Relaxed structures: HfSSe

One point defect at a time was put into a sheet of HfSSe: Hf vacancy; Se vacancy. The perfect cell has 36 atoms. Its lattice was held, and the atoms relaxed.

A neutral Hf vacancy in a sheet of HfSSe, 36-atom cell, relaxed in PBEsol (GPAW):
35
Lattice="0 12.6533 0 -10.9581 -6.3267 0 0 0 16.0344" pbc="T T F"
Se -9.132 -2.897 6.429
Se -0.231 -0.133 6.429
Se -7.075 6.193 6.429
Se -5.476 -3.162 6.512
Se -10.935 -0.022 6.47
Se -7.328 -0.022 6.47
Se -3.622 -0.009 6.47
Se -9.132 3.16 6.512
Se -5.486 3.194 6.47
Se -1.829 3.165 6.512
Se -3.683 6.318 6.47
Se -1.819 9.521 6.47
Hf -3.654 -2.11 8.143
Hf -9.132 1.056 8.143
Hf -5.479 1.054 8.103
Hf -3.652 4.217 8.143
Hf -1.826 7.381 8.103
Hf -10.945 -2.188 8.219
Hf -7.319 -2.188 8.219
Hf -1.751 1.082 8.219
Hf -10.896 4.269 8.219
Hf -7.367 4.269 8.219
Hf -5.554 7.409 8.219
S -7.303 -4.216 9.503
S -5.456 -1.023 9.514
S -7.29 2.073 9.514
S -3.691 2.113 9.514
S -0.002 2.11 9.503
S -9.132 5.269 9.503
S -1.85 5.303 9.514
S -3.614 8.44 9.514
S -0.015 8.4 9.514
S -1.846 -1.066 9.56
S -9.132 -1.031 9.56
S -5.459 5.261 9.56

A neutral Se vacancy in a sheet of HfSSe, 36-atom cell, spin-polarized, relaxed in PBEsol (GPAW):
35
Lattice="0 12.6533 0 -10.9581 -6.3267 0 0 0 16.0344" pbc="T T F"
Se -7.305 0 6.4
Se -3.653 6.327 6.4
Se -9.112 -3.251 6.53
Se -5.422 -3.131 6.46
Se -3.587 0.06 6.53
Se -1.846 3.076 6.53
Se -9.217 3.19 6.53
Se -5.536 3.196 6.46
Se 0 6.261 6.46
Se -7.371 6.387 6.53
Se -1.741 9.517 6.53
Hf -3.617 -2.088 8.113
Hf -7.234 -2.046 8.078
Hf -9.113 0.962 8.078
Hf -5.569 1.085 8.078
Hf -7.341 4.239 8.113
Hf 0 4.176 8.113
Hf -3.724 4.281 8.078
Hf -1.845 7.288 8.078
Hf -5.389 7.411 8.078
Hf -8.868 -5.12 8.325
Hf -2.09 1.207 8.325
Hf 0 10.24 8.325
S -9.121 -1.077 9.511
S -5.465 -1.034 9.511
S -1.744 -1.007 9.469
S 0 2.014 9.469
S -7.331 2.111 9.511
S -1.837 5.25 9.511
S -9.214 5.32 9.469
S -5.493 5.293 9.511
S -3.628 8.437 9.511
S -7.151 -4.129 9.628
S -3.807 2.198 9.628
S 0 8.257 9.628
